Monoclinic Fe9CoPt2 from first principles

The starting structure is that of Fe3Pt (P4/mmm), with 1/3 of the Pt replaced by Co in one ordered arrangement.

Method
Structure relaxed by PBEsol in the program VASP. Relaxed separately: the machine-learned potential SevenNet-l3i5.

Computing times, on virtual CPUs of a shared Intel Xeon server
Method | k-points | One run
PBEsol (VASP) | 7×7×5 | 3.7 min on 12 CPUs
SevenNet-l3i5 | n/a | 1 s on 1 CPU
One run is the wall time to compute the 12-atom cell from scratch, at fixed geometry with those k-points, plus any analysis of its bands, orbitals and charges, which differs between methods.

The density of states is a broadened average over interpolated bands, and can be 20% or more from the value at the Fermi level itself. Bulk Fe9CoPt2 was computed with parallel spins. At its relaxed geometry under PBEsol, one antiparallel start ends about 340 meV per magnetic atom higher, and no other order was tried. The k-mesh alone can make changes of about 3% in the density of states, so its trend here is hardly resolved.

Properties
Property | Method and value
Formation energy (eV/atom) | PBEsol gives −0.016, SevenNet-l3i5 gives −0.136
Spin moment per atom (μB) | PBEsol gives 2.22
Volume per atom (Å³) | PBEsol gives 12.03, SevenNet-l3i5 gives 12.70
Bulk modulus (GPa) | SevenNet-l3i5 gives 173
Density of states within 0.4 eV of E_F (states/eV per atom) | PBEsol gives 0.85

It has no band gap in PBEsol, and the states at the Fermi level are mainly Fe d. The force field EAM disagrees on the bulk modulus, giving 221 GPa.

Stability
At 0 K, SevenNet-l3i5 finds it unstable, with imaginary vibration in a supercell of 48 atoms (down to 53i cm⁻¹).

Structure
data_Fe9CoPt2
_symmetry_space_group_name_H-M 'C2/m'
_symmetry_Int_Tables_number 12
_cell_length_a 8.185
_cell_length_b 5.764
_cell_length_c 6.441
_cell_angle_alpha 90
_cell_angle_beta 108.15
_cell_angle_gamma 90
loop_
_atom_site_label
_atom_site_fract_x
_atom_site_fract_y
_atom_site_fract_z
Fe1 0.421 0.2589 0.1793
Fe2 0.1688 0 0.1672
Fe3 0.25 0.25 0.5
Fe4 0 0.5 0.5
Co1 0 0 0.5
Pt1 0.6629 0 0.1601